Cubic NaCu2 from first principles

NaCu2 was derived from NaAg2 (Fd-3m) by replacing Ag by Cu.

PBEsol: plane-wave DFT (VASP), gave the structure
MACE-MPA-0: machine-learned potential, relaxed for itself
LDA: plane-wave DFT (GPAW), relaxed for itself

Computing times, on virtual CPUs of a shared Intel Xeon server
Method | k-points | One run
PBEsol (VASP) | 8×8×8 | not given
LDA (GPAW) | 8×8×8 | 42 s on 2 CPUs
r2SCAN (GPAW) | 8×8×8 | 2 min on 2 CPUs
MACE-MPA-0 | n/a | under 1 s on 1 CPU
One run is the wall time to compute the 6-atom cell from scratch, at fixed geometry with those k-points, plus any analysis of its bands, orbitals and charges, which differs between methods.

The density of states is a broadened average over interpolated bands, and can be 20% or more from the value at the Fermi level itself.

The crystal is cubic (Fd-3m). Its primitive cell in JSON:
{"lattice_angstrom": [[0.0, 3.5625, 3.5625], [3.5625, 0.0, 3.5625], [3.5625, 3.5625, 0.0]], "species": ["Na", "Na", "Cu", "Cu", "Cu", "Cu"], "fractional": [[0.75, 0.75, 0.75], [0.5, 0.5, 0.5], [0.125, 0.625, 0.125], [0.125, 0.125, 0.625], [0.625, 0.125, 0.125], [0.125, 0.125, 0.125]]}

Formation energy (eV/atom): PBEsol gives 0.153, MACE-MPA-0 gives 0.095, LDA gives 0.131
Volume per atom (Å³): PBEsol gives 15.07, MACE-MPA-0 gives 16.11, LDA gives 14.35
Bulk modulus (GPa): PBEsol gives 70, MACE-MPA-0 gives 56
Density of states at E_F (states/eV per atom): PBEsol gives 0.28, LDA gives 0.26
Shear modulus (GPa): PBEsol gives 37, MACE-MPA-0 gives 27
Debye temperature from elasticity (K): PBEsol gives 349, MACE-MPA-0 gives 303
Highest phonon at Γ (cm⁻¹): PBEsol gives 248, MACE-MPA-0 gives 222, LDA gives 272

It has no band gap in PBEsol, and the states at the Fermi level are mainly Cu d and Cu p.

At 0 K, PBEsol finds no imaginary vibration at the zone centre. In PBEsol it is unstable against its elements.